Relaxed structures: GeO2

In GeO2, one Ge atom in 8 was replaced by Sc or Ta. All runs used one cell of 24 atoms, in which the atoms and the lattice relaxed.

Sc substituting for Ge in GeO2 (P41212), 1 in 8, spin-polarized, relaxed in r2SCAN:
{"group": "C2", "cell": {"a": 15.446, "b": 7.518, "c": 7.179, "beta": 114.1}, "sites": [["Ge", "2b", 0, 0.3135, 0.5], ["Ge", "4c", 0.1164, 0.4692, 0.9296], ["Ge", "4c", 0.1352, 0.0176, 0.4794], ["Ge", "4c", 0.2494, 0.6861, 0.7543], ["O", "4c", 0.0129, 0.4481, 0.7081], ["O", "4c", 0.0395, 0.9776, 0.2557], ["O", "4c", 0.0872, 0.6455, 0.0542], ["O", "4c", 0.1081, 0.2012, 0.5963], ["O", "4c", 0.1417, 0.279, 0.083], ["O", "4c", 0.16, 0.8437, 0.6563], ["O", "4c", 0.2191, 0.5315, 0.9003], ["O", "4c", 0.2383, 0.0668, 0.4422], ["Sc", "2a", 0, 0.8538, 0]]}

Sc substituting for Ge in GeO2 (P41212), 1 in 8, spin-polarized, relaxed in PBEsol:
{"group": "C2", "cell": {"a": 16.185, "b": 7.287, "c": 7.322, "beta": 115.98}, "sites": [["Ge", "2b", 0, 0.321, 0.5], ["Ge", "4c", 0.1258, 0.4813, 0.9282], ["Ge", "4c", 0.1322, 0.0168, 0.4697], ["Ge", "4c", 0.2491, 0.1824, 0.2511], ["O", "4c", 0.0193, 0.46, 0.7113], ["O", "4c", 0.0374, 0.9677, 0.2447], ["O", "4c", 0.1045, 0.2023, 0.5866], ["O", "4c", 0.1093, 0.6691, 0.0546], ["O", "4c", 0.145, 0.2844, 0.0822], ["O", "4c", 0.1581, 0.8348, 0.645], ["O", "4c", 0.2228, 0.5118, 0.8819], ["O", "4c", 0.233, 0.0693, 0.4447], ["Sc", "2a", 0, 0.8193, 0]]}

Ta substituting for Ge in GeO2 (P41212), 1 in 8, relaxed in r2SCAN:
{"group": "C2", "cell": {"a": 16.069, "b": 7.285, "c": 7.271, "beta": 116.2}, "sites": [["Ge", "2b", 0, 0.3266, 0.5], ["Ge", "4c", 0.1269, 0.4808, 0.9359], ["Ge", "4c", 0.1334, 0.0129, 0.4742], ["Ge", "4c", 0.2491, 0.678, 0.7465], ["O", "4c", 0.0203, 0.4628, 0.7152], ["O", "4c", 0.0353, 0.97, 0.2341], ["O", "4c", 0.1011, 0.6819, 0.0444], ["O", "4c", 0.1032, 0.1993, 0.583], ["O", "4c", 0.1466, 0.2968, 0.1057], ["O", "4c", 0.1502, 0.818, 0.6282], ["O", "4c", 0.2273, 0.5225, 0.9061], ["O", "4c", 0.2331, 0.0502, 0.4394], ["Ta", "2a", 0, 0.827, 0]]}

Ta substituting for Ge in GeO2 (P41212), 1 in 8, relaxed in PBEsol:
{"group": "C2", "cell": {"a": 16.231, "b": 7.312, "c": 7.305, "beta": 116.11}, "sites": [["Ge", "2b", 0, 0.3235, 0.5], ["Ge", "4c", 0.1272, 0.4802, 0.9321], ["Ge", "4c", 0.1337, 0.0131, 0.472], ["Ge", "4c", 0.2492, 0.681, 0.7464], ["O", "4c", 0.0203, 0.4613, 0.7144], ["O", "4c", 0.0364, 0.9683, 0.232], ["O", "4c", 0.0996, 0.6812, 0.0389], ["O", "4c", 0.1033, 0.1985, 0.5828], ["O", "4c", 0.1467, 0.2985, 0.1054], ["O", "4c", 0.1498, 0.8186, 0.627], ["O", "4c", 0.2278, 0.5235, 0.9058], ["O", "4c", 0.2333, 0.0517, 0.4397], ["Ta", "2a", 0, 0.8244, 0]]}
